Relaxed structures: B3N2P

Biaxial strain was applied to B3N2P in the (100) plane. Positive strain is tensile. Indices refer to the conventional cell of the ordered crystal (Imm2). The atoms and the rest of the lattice relaxed, so that the only stress is the imposed one.

B3N2P (Imm2), relaxed in SCAN+rVV10 (VASP):
{"group": "Imm2", "cell": {"a": 2.781, "b": 8.398, "c": 3.938}, "sites": [["B", "2a", 0, 0, 0.942], ["B", "4d", 0, 0.3136, 0.0249], ["N", "4d", 0, 0.1726, 0.7548], ["P", "2b", 0, 0.5, 0.7486]]}

B3N2P (Imm2), -0.5% biaxial strain in the (100) plane, relaxed in r2SCAN (VASP):
{"group": "Imm2", "cell": {"a": 2.792, "b": 8.38, "c": 3.928}, "sites": [["B", "2a", 0, 0, 0.9419], ["B", "4d", 0, 0.3135, 0.0251], ["N", "4d", 0, 0.1726, 0.7546], ["P", "2b", 0, 0.5, 0.7486]]}

B3N2P (Imm2), -0.5% biaxial strain in the (100) plane, relaxed in PBEsol (Quantum ESPRESSO):
{"group": "Imm2", "cell": {"a": 2.776, "b": 8.355, "c": 3.92}, "sites": [["B", "2a", 0, 0, 0.9381], ["B", "4d", 0, 0.3127, 0.0271], ["N", "4d", 0, 0.1727, 0.7542], ["P", "2b", 0, 0.5, 0.7492]]}

B3N2P (Imm2), -0.5% biaxial strain in the (100) plane, relaxed in SCAN+rVV10 (VASP):
{"group": "Imm2", "cell": {"a": 2.785, "b": 8.356, "c": 3.918}, "sites": [["B", "2a", 0, 0, 0.058], ["B", "4d", 0, 0.3136, 0.9749], ["N", "4d", 0, 0.1725, 0.2453], ["P", "2b", 0, 0.5, 0.2515]]}

B3N2P (Imm2), -1% biaxial strain in the (100) plane, relaxed in r2SCAN (VASP):
{"group": "Imm2", "cell": {"a": 2.796, "b": 8.338, "c": 3.908}, "sites": [["B", "2a", 0, 0, 0.9419], ["B", "4d", 0, 0.3134, 0.0253], ["N", "4d", 0, 0.1725, 0.7545], ["P", "2b", 0, 0.5, 0.7485]]}

B3N2P (Imm2), -1% biaxial strain in the (100) plane, relaxed in PBEsol (Quantum ESPRESSO):
{"group": "Imm2", "cell": {"a": 2.78, "b": 8.313, "c": 3.901}, "sites": [["B", "2a", 0, 0, 0.9382], ["B", "4d", 0, 0.3126, 0.0273], ["N", "4d", 0, 0.1726, 0.754], ["P", "2b", 0, 0.5, 0.7491]]}

B3N2P (Imm2), -1% biaxial strain in the (100) plane, relaxed in SCAN+rVV10 (VASP):
{"group": "Imm2", "cell": {"a": 2.789, "b": 8.314, "c": 3.899}, "sites": [["B", "2a", 0, 0, 0.058], ["B", "4d", 0, 0.3135, 0.9747], ["N", "4d", 0, 0.1725, 0.2455], ["P", "2b", 0, 0.5, 0.2516]]}

B3N2P (Imm2), -1.5% biaxial strain in the (100) plane, relaxed in r2SCAN (VASP):
{"group": "Imm2", "cell": {"a": 2.8, "b": 8.296, "c": 3.888}, "sites": [["B", "2a", 0, 0, 0.942], ["B", "4d", 0, 0.3133, 0.0255], ["N", "4d", 0, 0.1725, 0.7543], ["P", "2b", 0, 0.5, 0.7484]]}

B3N2P (Imm2), -1.5% biaxial strain in the (100) plane, relaxed in PBEsol (Quantum ESPRESSO):
{"group": "Imm2", "cell": {"a": 2.785, "b": 8.271, "c": 3.881}, "sites": [["B", "2a", 0, 0, 0.0618], ["B", "4d", 0, 0.3125, 0.9724], ["N", "4d", 0, 0.1726, 0.2462], ["P", "2b", 0, 0.5, 0.251]]}

B3N2P (Imm2), -1.5% biaxial strain in the (100) plane, relaxed in SCAN+rVV10 (VASP):
{"group": "Imm2", "cell": {"a": 2.793, "b": 8.272, "c": 3.879}, "sites": [["B", "2a", 0, 0, 0.0579], ["B", "4d", 0, 0.3134, 0.9745], ["N", "4d", 0, 0.1725, 0.2457], ["P", "2b", 0, 0.5, 0.2516]]}

B3N2P (Imm2), -1.5% biaxial strain in the (100) plane, other dimensions held, relaxed in r2SCAN (VASP):
{"group": "Imm2", "cell": {"a": 2.788, "b": 8.296, "c": 3.888}, "sites": [["B", "2a", 0, 0, 0.9415], ["B", "4d", 0, 0.3133, 0.0257], ["N", "4d", 0, 0.1726, 0.7543], ["P", "2b", 0, 0.5, 0.7486]]}

B3N2P (Imm2), -1.5% biaxial strain in the (100) plane, other dimensions held, relaxed in PBEsol (Quantum ESPRESSO):
{"group": "Imm2", "cell": {"a": 2.772, "b": 8.271, "c": 3.881}, "sites": [["B", "2a", 0, 0, 0.9378], ["B", "4d", 0, 0.3126, 0.0277], ["N", "4d", 0, 0.1727, 0.7538], ["P", "2b", 0, 0.5, 0.7492]]}

B3N2P (Imm2), -1.5% biaxial strain in the (100) plane, other dimensions held, relaxed in SCAN+rVV10 (VASP):
{"group": "Imm2", "cell": {"a": 2.781, "b": 8.272, "c": 3.879}, "sites": [["B", "2a", 0, 0, 0.9416], ["B", "4d", 0, 0.3134, 0.0256], ["N", "4d", 0, 0.1725, 0.7543], ["P", "2b", 0, 0.5, 0.7485]]}
